Relaxed structures: Cu3Si

In Cu3Si, every Cu atom was replaced by Zn or Au. Each began in the structure of Cu3Si, and the atoms and the lattice relaxed within its symmetry.

Cu3Si (Pmmm), relaxed in PBEsol:
{"group": "Pmmm", "cell": {"a": 2.609, "b": 3.595, "c": 4.979}, "sites": [["Cu", "1a", 0, 0, 0], ["Cu", "2t", 0.5, 0.5, 0.2504], ["Si", "1c", 0, 0, 0.5]]}

Cu3Si (Pmmm), relaxed in r2SCAN:
{"group": "Pmmm", "cell": {"a": 2.602, "b": 3.625, "c": 4.989}, "sites": [["Cu", "1a", 0, 0, 0], ["Cu", "2t", 0.5, 0.5, 0.2509], ["Si", "1c", 0, 0, 0.5]]}

Zn3Si (Pmmm), relaxed in r2SCAN:
{"group": "Pmmm", "cell": {"a": 2.692, "b": 3.831, "c": 5.654}, "sites": [["Si", "1c", 0, 0, 0.5], ["Zn", "1a", 0, 0, 0], ["Zn", "2t", 0.5, 0.5, 0.247]]}

Au3Si (Pmmm), unstable to distortion according to a learned potential, relaxed in PBEsol (doubtful):
{"group": "Pmmm", "cell": {"a": 3.457, "b": 3.481, "c": 5.538}, "sites": [["Au", "1a", 0, 0, 0], ["Au", "2t", 0.5, 0.5, 0.2568], ["Si", "1c", 0, 0, 0.5]]}

Au3Si (Pmmm), unstable to distortion according to a learned potential, relaxed in r2SCAN:
{"group": "Pmmm", "cell": {"a": 3.512, "b": 3.536, "c": 5.527}, "sites": [["Au", "1a", 0, 0, 0], ["Au", "2t", 0.5, 0.5, 0.2563], ["Si", "1c", 0, 0, 0.5]]}

Zn3Si (Pmmm), held on the lattice of Cu3Si, relaxed in PBEsol:
{"group": "Pmmm", "cell": {"a": 2.609, "b": 3.595, "c": 4.979}, "sites": [["Si", "1c", 0, 0, 0.5], ["Zn", "1a", 0, 0, 0], ["Zn", "2t", 0.5, 0.5, 0.248]]}

Zn3Si (Pmmm), held on the lattice of Cu3Si, relaxed in r2SCAN:
{"group": "Pmmm", "cell": {"a": 2.602, "b": 3.625, "c": 4.989}, "sites": [["Si", "1c", 0, 0, 0.5], ["Zn", "1a", 0, 0, 0], ["Zn", "2t", 0.5, 0.5, 0.2479]]}
